Crystal record: Sc4AlGaN2 (P-6m2)

This crystal was built from Sc4InGaN2 (P-6m2) by replacing In by Al.

We optimised the atoms and lattice with plane-wave PBEsol, keeping the symmetry. For comparison we relaxed it with the hybrid HSE06 and the machine-learned potential PET-OMat-S.

Computing times, on virtual CPUs of a shared Intel Xeon server
Method | k-points | One run
PBEsol | 13×13×3 | 48 s on 1 CPU
r2SCAN | 13×13×3 | 78 s on 1 CPU
HSE06 | 11×11×3 | 94 s on 6 CPUs
PET-OMat-S | n/a | under 1 s on 1 CPU
One run is the wall time to compute the 8-atom cell from scratch, at fixed geometry with those k-points, plus any analysis of its bands, orbitals and charges, which differs between methods.

The resistivity is only the part that phonons cause in a perfect, ordered crystal, by the Boltzmann equation with harmonic phonons and no thermal expansion. In tests, half of 74 compounds measured 1.1 to 2 times r2SCAN's value, or 1.2 to 2.1 times PBEsol's, in part from their defects. A quarter measured more, carbides often several times as much, and a few about a third less than was computed. The mean over directions is the inverse of the mean conductivity, and is near a polycrystal's value. HSE06 tends to make a metal's bands too wide and its moments too large, so a GGA is often nearer to measurement.

The crystal is hexagonal (P-6m2). Its primitive cell in POSCAR format:
Sc4AlGaN2
1.0
3.1824 0 0
-1.5912 2.756 0
0 0 14.2348
N Sc Ga Al
2 4 1 1
Direct
0.6667 0.3333 0.2537
0.6667 0.3333 0.7463
0 0 0.3393
0 0 0.6607
0.3333 0.6667 0.1684
0.3333 0.6667 0.8316
0.3333 0.6667 0.5
0 0 0

At 0 K, PBEsol finds no imaginary vibration in a supercell of 400 atoms, though PET-OMat-S finds it unstable, with imaginary vibration in a supercell of 32 atoms (down to 114i cm⁻¹).

Property | Method and value
Formation energy (eV/atom) | PBEsol gives −1.263, HSE06 gives −1.275, PET-OMat-S gives −1.187
Volume per atom (Å³) | PBEsol gives 15.61, HSE06 gives 15.90, PET-OMat-S gives 16.12
Resistivity from phonons at 300 K (mean over directions), in μΩ cm | PBEsol gives 35.5
Bulk modulus (GPa) | PBEsol gives 114, PET-OMat-S gives 97

It has no band gap in PBEsol, and the states at the Fermi level are mainly Sc d. It has none in HSE06 either.